Crystal record: TiIrFeGe (I-4m2)

TiIrFeGe was modelled from TiIrCoGe (I-4m2) by replacing Co by Fe.

How was it computed?
Our DFT code relaxed the cell in r2SCAN, with our DFT code's soft PAW datasets, plane waves to 500 eV, Gaussian smearing of 0.1 eV. That geometry also served for RPA@r2SCAN (VASP). A copy was also relaxed with PBEsol (our DFT code) and the machine-learned potential PET-OMat-S.

Computing times, on virtual CPUs of a shared Intel Xeon server
Method | k-points | One run
r2SCAN (our DFT code) | 14×14×14 | 4 min on 1 CPU
PBEsol (our DFT code) | 14×14×14 | 2.3 min on 1 CPU
r2SCAN (our DFT code, second run) | 14×14×14 | 2.9 min on 1 CPU
RPA@r2SCAN (VASP) | n/a | not given
PET-OMat-S | n/a | under 1 s on 1 CPU
PBEsol+DMFT (w2dynamics) | 16×16×16 | not given
One run is the wall time to compute the 4-atom cell from scratch, at fixed geometry with those k-points, plus any analysis of its bands, orbitals and charges, which differs between methods. The RPA's time for a cell covers about twenty starts of its program, on the primitive cell and several k-meshes, which count as one run. DMFT's k-points and times are for primitive cells, which can have fewer atoms, and one run covers its bands and all the iterations of its loop.

The properties listed below are for a state with no moment on Fe. The RPA's numerical error is about 5 meV per atom in a crystal with a clear gap and 15 in one without, or at times three times that, so it doesn't resolve smaller differences. Its formation energies count from magnetic elements whose own energies can be 0.1 to 0.2 eV per atom off. The Fermi velocity is from interpolated bands, which at times puts it 10 to 20% too low. The density of states is a broadened average over interpolated bands, and can be 20% or more from the value at the Fermi level itself.

Where are the atoms?
Tetragonal, I-4m2 (No. 119), with a = 4.006 Å, c = 6.620 Å
Ti 2a (0, 0, 0)
Fe 2d (1/2, 0, 1/4)
Ge 2b (0, 0, 1/2)
Ir 2c (0, 1/2, 1/4)

What does the calculation predict?
Property | Method and value
Formation energy (eV/atom) | r2SCAN gives −0.412, PBEsol gives −0.551, RPA@r2SCAN gives −0.488, PET-OMat-S gives −0.512
Volume per atom (Å³) | r2SCAN gives 13.28, PBEsol gives 13.11, PET-OMat-S gives 13.59
Bulk modulus (GPa) | PET-OMat-S gives 223
Density of states at E_F (states/eV per atom) | r2SCAN gives 0.41, PBEsol gives 0.44
Highest phonon at Γ (cm⁻¹) | r2SCAN gives 280, PBEsol gives 276, PET-OMat-S gives 259
Mean Fermi velocity (10⁵ m/s) | r2SCAN gives 4.1, PBEsol gives 4.1

It has no band gap in r2SCAN. Dynamical mean-field theory (PBEsol+DMFT in w2dynamics; U = 6.6 eV and J = 0.82 eV on Fe d; U = 3.7 eV and J = 0.57 eV on Ti d) describes the paramagnet at 600 K. Such results depend on U and J. The paramagnet is a Fermi liquid. It has a mass enhancement of 1.7 and no large unscreened d moment.

What is known of its stability?
At 0 K, r2SCAN finds no imaginary vibration at the zone centre.